Relaxed structures: Ag5CuSn2

Biaxial strain was applied to Ag5CuSn2 in the (100) plane. Positive strain is tensile. Indices refer to the conventional cell of the ordered crystal (Pmm2). The atoms and the rest of the lattice relaxed, so that the only stress is the imposed one.

Ag5CuSn2 (Pmm2), relaxed in PBE (CP2K):
{"group": "Pmm2", "cell": {"a": 4.811, "b": 5.949, "c": 5.292}, "sites": [["Ag", "1b", 0, 0.5, 0.3154], ["Ag", "2g", 0, 0.2458, 0.8376], ["Ag", "2h", 0.5, 0.2441, 0.1552], ["Cu", "1c", 0.5, 0, 0.6859], ["Sn", "1a", 0, 0, 0.3538], ["Sn", "1d", 0.5, 0.5, 0.6593]]}

Ag5CuSn2 (Pmm2), -1% biaxial strain in the (100) plane, relaxed in PBEsol (VASP):
{"group": "Pmm2", "cell": {"a": 4.76, "b": 5.764, "c": 5.049}, "sites": [["Ag", "1b", 0, 0.5, 0.3241], ["Ag", "2g", 0, 0.2464, 0.8366], ["Ag", "2h", 0.5, 0.2438, 0.1594], ["Cu", "1c", 0.5, 0, 0.6706], ["Sn", "1a", 0, 0, 0.3474], ["Sn", "1d", 0.5, 0.5, 0.666]]}

Ag5CuSn2 (Pmm2), -1% biaxial strain in the (100) plane, relaxed in PBE (CP2K):
{"group": "Pmm2", "cell": {"a": 4.862, "b": 5.89, "c": 5.241}, "sites": [["Ag", "1b", 0, 0.5, 0.3193], ["Ag", "2g", 0, 0.2465, 0.8384], ["Ag", "2h", 0.5, 0.2443, 0.1557], ["Cu", "1c", 0.5, 0, 0.6802], ["Sn", "1a", 0, 0, 0.3521], ["Sn", "1d", 0.5, 0.5, 0.6603]]}

Ag5CuSn2 (Pmm2), -2% biaxial strain in the (100) plane, relaxed in PBEsol (VASP):
{"group": "Pmm2", "cell": {"a": 4.817, "b": 5.705, "c": 4.998}, "sites": [["Ag", "1b", 0, 0.5, 0.326], ["Ag", "2g", 0, 0.2471, 0.8376], ["Ag", "2h", 0.5, 0.2439, 0.159], ["Cu", "1c", 0.5, 0, 0.6693], ["Sn", "1a", 0, 0, 0.3466], ["Sn", "1d", 0.5, 0.5, 0.6649]]}

Ag5CuSn2 (Pmm2), -2% biaxial strain in the (100) plane, relaxed in PBE (CP2K):
{"group": "Pmm2", "cell": {"a": 4.922, "b": 5.83, "c": 5.188}, "sites": [["Ag", "1b", 0, 0.5, 0.3226], ["Ag", "2g", 0, 0.2475, 0.8396], ["Ag", "2h", 0.5, 0.2442, 0.1562], ["Cu", "1c", 0.5, 0, 0.6738], ["Sn", "1a", 0, 0, 0.351], ["Sn", "1d", 0.5, 0.5, 0.6611]]}

Ag5CuSn2 (Pmm2), -3% biaxial strain in the (100) plane, relaxed in PBEsol (VASP):
{"group": "Pmm2", "cell": {"a": 4.884, "b": 5.647, "c": 4.947}, "sites": [["Ag", "1b", 0, 0.5, 0.3283], ["Ag", "2g", 0, 0.2478, 0.8386], ["Ag", "2h", 0.5, 0.244, 0.1585], ["Cu", "1c", 0.5, 0, 0.6673], ["Sn", "1a", 0, 0, 0.3461], ["Sn", "1d", 0.5, 0.5, 0.6639]]}

Ag5CuSn2 (Pmm2), -3% biaxial strain in the (100) plane, relaxed in PBE (CP2K):
{"group": "Pmm2", "cell": {"a": 4.985, "b": 5.771, "c": 5.135}, "sites": [["Ag", "1b", 0, 0.5, 0.3247], ["Ag", "2g", 0, 0.2483, 0.8401], ["Ag", "2h", 0.5, 0.2442, 0.156], ["Cu", "1c", 0.5, 0, 0.6729], ["Sn", "1a", 0, 0, 0.35], ["Sn", "1d", 0.5, 0.5, 0.6602]]}

Ag5CuSn2 (Pmm2), -3% biaxial strain in the (100) plane, other dimensions held, relaxed in PBEsol (VASP):
{"group": "Pmm2", "cell": {"a": 4.712, "b": 5.647, "c": 4.947}, "sites": [["Ag", "1b", 0, 0.5, 0.3263], ["Ag", "2g", 0, 0.2466, 0.8367], ["Ag", "2h", 0.5, 0.2441, 0.1598], ["Cu", "1c", 0.5, 0, 0.6687], ["Sn", "1a", 0, 0, 0.3462], ["Sn", "1d", 0.5, 0.5, 0.6659]]}

Ag5CuSn2 (Pmm2), -3% biaxial strain in the (100) plane, other dimensions held, relaxed in PBE (CP2K):
{"group": "Pmm2", "cell": {"a": 4.81, "b": 5.771, "c": 5.135}, "sites": [["Ag", "1b", 0, 0.5, 0.3232], ["Ag", "2g", 0, 0.247, 0.8389], ["Ag", "2h", 0.5, 0.2444, 0.1567], ["Cu", "1c", 0.5, 0, 0.6729], ["Sn", "1a", 0, 0, 0.3508], ["Sn", "1d", 0.5, 0.5, 0.6618]]}
